Relaxed structures: Al2Te2ClI

One point defect at a time was put into Al2Te2ClI: Cl vacancy; Te vacancy (site 2 of 2). The perfect cell has 36 atoms. Its lattice was held, and the atoms relaxed.

Al2Te2ClI (Cm), relaxed in r2SCAN+D3(BJ):
{"group": "Cm", "cell": {"a": 15.798, "b": 4.085, "c": 6.466, "beta": 92.03}, "sites": [["Al", "2a", 0.0073, 0, 0.0258], ["Al", "2a", 0.3461, 0, 0.1045], ["Cl", "2a", 0.1041, 0, 0.8096], ["I", "2a", 0.23, 0, 0.354], ["Te", "2a", 0.0008, 0.5, 0.2872], ["Te", "2a", 0.3528, 0.5, 0.8428]]}

Al2Te2ClI (Cm), relaxed in rVV10:
{"group": "Cm", "cell": {"a": 15.878, "b": 4.127, "c": 6.323, "beta": 92.53}, "sites": [["Al", "2a", 0.0088, 0, 0.0292], ["Al", "2a", 0.3451, 0, 0.1017], ["Cl", "2a", 0.1058, 0, 0.806], ["I", "2a", 0.2272, 0, 0.3565], ["Te", "2a", 0.0005, 0.5, 0.3006], ["Te", "2a", 0.3537, 0.5, 0.83]]}

Al2Te2ClI (Cm), relaxed in r2SCAN+D4:
{"group": "Cm", "cell": {"a": 15.864, "b": 4.092, "c": 6.514, "beta": 91.84}, "sites": [["Al", "2a", 0.007, 0, 0.0247], ["Al", "2a", 0.3463, 0, 0.1056], ["Cl", "2a", 0.1036, 0, 0.8099], ["I", "2a", 0.2306, 0, 0.354], ["Te", "2a", 0.0007, 0.5, 0.2839], ["Te", "2a", 0.3528, 0.5, 0.8458]]}

A neutral Cl vacancy in Al2Te2ClI (Cm), 36-atom cell, spin-polarized, relaxed in r2SCAN+D3(BJ):
35
Lattice="7.4227 6.1271 6.7443 -7.4227 6.1271 -6.7443 -8.364 -6.1271 6.1527" pbc="T T T"
Al -7.256 6.127 -6.593
Cl -6.265 2.116 -1.454
Te -10.244 2.024 -1.329
Te -2.137 4.062 -1.165
Te -2.137 8.192 -1.165
Al -7.873 2.055 -0.086
Al -7.702 6.127 -0.115
Al 0.175 4.09 0.18
Al 0.175 8.164 0.18
Al -10.41 4.114 0.312
Al -10.439 0 0.379
Al -2.428 2.042 0.542
Al -2.436 6.127 0.474
Al -2.428 10.212 0.542
Te -8.045 0 1.584
Te -8.088 4.07 1.613
Te -0.087 2.036 1.838
I -4.531 6.127 1.829
Te -0.087 10.219 1.838
Te -0.152 6.127 1.858
I -12.375 0 1.96
I -4.392 -2.054 2.064
I -4.392 2.054 2.064
Cl -6.542 -2.009 5.018
Cl -6.542 2.009 5.018
Cl -6.544 6.127 4.995
Cl 1.158 4.011 5.291
Te -2.744 0 5.357
Te -2.821 4.103 5.415
Te 5.245 6.127 5.605
Al -0.45 4.072 6.658
Al -2.988 2.013 7.056
Te -0.665 2.057 8.358
I -4.937 -2.02 8.611
I -4.937 2.02 8.611

A neutral Cl vacancy in Al2Te2ClI (Cm), 36-atom cell, spin-polarized, relaxed in rVV10:
35
Lattice="7.4429 6.1898 6.5702 -7.4429 6.1898 -6.5702 -8.4258 -6.1898 6.0368" pbc="T T T"
Cl -6.299 2.116 -1.439
Te -10.315 2.034 -1.336
Te -2.097 4.099 -1.212
Te -2.097 8.28 -1.212
Al -15.661 0 -0.359
Al -7.67 6.19 -0.106
Al -7.921 2.066 -0.047
Al 0.218 4.131 0.209
Al 0.218 8.248 0.209
Al -10.483 4.168 0.307
Al -10.546 0 0.415
Al -2.448 6.19 0.439
Al -2.447 2.061 0.519
Al -2.447 10.318 0.519
Te -8.121 0 1.66
Te -8.143 4.112 1.663
I -4.607 6.19 1.771
Te -0.098 2.053 1.888
Te -0.166 6.19 1.907
Te -0.098 10.326 1.888
I -4.47 -2.077 2.025
I -12.52 0 2.02
I -4.47 2.077 2.025
Cl -6.545 -2.027 4.909
Cl -6.545 2.027 4.909
Cl -6.537 6.19 4.891
Te -2.763 0 5.141
Cl 1.144 4.074 5.131
Te -2.872 4.156 5.235
Te 5.301 6.19 5.384
Al -0.478 4.124 6.523
Al -3.04 2.022 6.877
Te -0.701 2.078 8.234
I -5.018 -2.034 8.459
I -5.018 2.034 8.459

A neutral Cl vacancy in Al2Te2ClI (Cm), 36-atom cell, spin-polarized, relaxed in r2SCAN+D4:
35
Lattice="7.4628 6.1387 6.8066 -7.4628 6.1387 -6.8066 -8.3894 -6.1387 6.1878" pbc="T T T"
Cl -6.296 2.126 -1.467
Te -10.281 2.03 -1.337
Te -2.152 4.071 -1.159
Te -2.152 8.207 -1.159
Al -15.692 0 -0.476
Al -7.906 2.06 -0.102
Al -7.749 6.139 -0.127
Al 0.17 4.098 0.171
Al 0.17 8.179 0.171
Al -10.452 4.119 0.308
Al -10.473 0 0.367
Al -2.435 2.046 0.548
Al -2.445 6.139 0.482
Al -2.435 10.231 0.548
Te -8.074 0 1.564
Te -8.122 4.076 1.599
Te -0.084 2.04 1.828
I -4.535 6.139 1.845
Te -0.148 6.139 1.85
Te -0.084 10.238 1.828
I -12.409 0 1.948
I -4.395 -2.058 2.076
I -4.395 2.058 2.076
Cl -6.57 -2.011 5.048
Cl -6.57 2.011 5.048
Cl -6.576 6.139 5.022
Cl 1.167 4.013 5.34
Te -2.752 0 5.417
Te -2.818 4.108 5.469
Te 5.271 6.139 5.673
Al -0.443 4.079 6.705
Al -2.989 2.02 7.115
Te -0.659 2.062 8.406
I -4.94 -2.026 8.668
I -4.94 2.026 8.668

A neutral Te vacancy (site 2 of 2) in Al2Te2ClI (Cm), 36-atom cell, relaxed in r2SCAN+D3(BJ):
35
Lattice="7.4227 6.1271 6.7443 -7.4227 6.1271 -6.7443 -8.364 -6.1271 6.1527" pbc="T T T"
Al -7.287 6.067 -6.512
Cl -6.083 2.042 -1.495
Cl -6.12 6.157 -1.523
Te -10.091 2.042 -1.418
Te -2.223 4.217 -1.017
Al -7.724 2.042 -0.17
Al -7.753 6.131 -0.192
Al 0.136 4.145 0.232
Al -10.313 -0.002 0.266
Al -10.313 4.087 0.266
Al -0.461 8.169 0.308
Al -2.464 2.042 0.598
Al -2.382 6.266 0.724
Al -2.382 10.072 0.724
Te -7.94 -0.014 1.493
Te -7.94 4.099 1.493
I -12.214 0.023 1.866
Te -0.107 2.042 1.85
Te -0.042 6.123 2
Te -0.042 10.216 2
I -4.44 -2.108 2.104
I -4.424 2.042 2.143
I -4.44 6.193 2.104
Cl -7.616 2.042 4.727
Cl -6.598 -1.98 5.047
Cl -6.598 6.065 5.047
Cl 1.302 4.054 5.221
Te -2.69 -0.014 5.298
Te -2.69 4.099 5.298
Te 5.199 5.995 5.728
Al -0.33 4.081 6.553
Al -2.911 2.042 6.966
Te -0.567 2.042 8.241
I -4.885 2.042 8.465
I -4.792 -2.066 8.61

A neutral Te vacancy (site 2 of 2) in Al2Te2ClI (Cm), 36-atom cell, relaxed in rVV10:
35
Lattice="7.4429 6.1898 6.5702 -7.4429 6.1898 -6.5702 -8.4258 -6.1898 6.0368" pbc="T T T"
Al -7.275 6.131 -6.335
Cl -6.078 2.063 -1.451
Cl -6.14 6.227 -1.496
Te -10.12 2.063 -1.427
Te -2.204 4.247 -1.085
Al -7.743 2.063 -0.112
Al -7.789 6.195 -0.144
Al 0.168 4.185 0.236
Al -10.388 -0.001 0.282
Al -10.388 4.127 0.282
Al -0.467 8.253 0.301
Al -2.491 2.063 0.573
Al -2.399 6.327 0.669
Al -2.399 10.179 0.669
Te -7.996 -0.021 1.568
Te -7.996 4.147 1.568
I -12.326 0.039 1.894
Te -0.113 2.063 1.88
Te -0.055 6.181 2.033
Te -0.055 10.326 2.033
I -4.498 -2.132 2.056
I -4.494 2.063 2.133
I -4.498 6.258 2.056
Cl -7.588 2.063 4.641
Cl -6.604 -2 4.92
Cl -6.604 6.127 4.92
Te -2.72 -0.016 5.114
Te -2.72 4.142 5.114
Cl 1.303 4.089 5.074
Te 5.239 6.069 5.485
Al -0.346 4.121 6.426
Al -2.978 2.063 6.805
Te -0.617 2.063 8.142
I -4.999 2.063 8.298
I -4.883 -2.102 8.464

A neutral Te vacancy (site 2 of 2) in Al2Te2ClI (Cm), 36-atom cell, relaxed in r2SCAN+D4:
35
Lattice="7.4628 6.1387 6.8066 -7.4628 6.1387 -6.8066 -8.3894 -6.1387 6.1878" pbc="T T T"
Al -7.329 6.078 -6.576
Cl -6.121 2.046 -1.518
Cl -6.154 6.166 -1.544
Te -10.136 2.046 -1.425
Te -2.233 4.225 -1.005
Al -7.761 2.046 -0.191
Al -7.786 6.141 -0.212
Al 0.133 4.153 0.231
Al -10.351 -0.002 0.259
Al -10.351 4.095 0.259
Al -0.479 8.185 0.302
Al -2.468 2.046 0.607
Al -2.387 6.272 0.74
Al -2.387 10.098 0.74
Te -7.969 -0.014 1.472
Te -7.969 4.106 1.472
Te -0.104 2.046 1.847
I -12.253 0.02 1.86
Te -0.035 6.137 1.994
Te -0.035 10.232 1.994
I -4.446 -2.111 2.119
I -4.446 6.204 2.119
I -4.43 2.046 2.151
Cl -7.682 2.046 4.741
Cl -6.625 -1.986 5.08
Cl -6.625 6.078 5.08
Cl 1.309 4.065 5.263
Te -2.692 -0.014 5.354
Te -2.692 4.106 5.354
Te 5.23 6.006 5.801
Al -0.323 4.09 6.594
Al -2.907 2.046 7.023
Te -0.551 2.046 8.281
I -4.877 2.046 8.529
I -4.79 -2.066 8.666
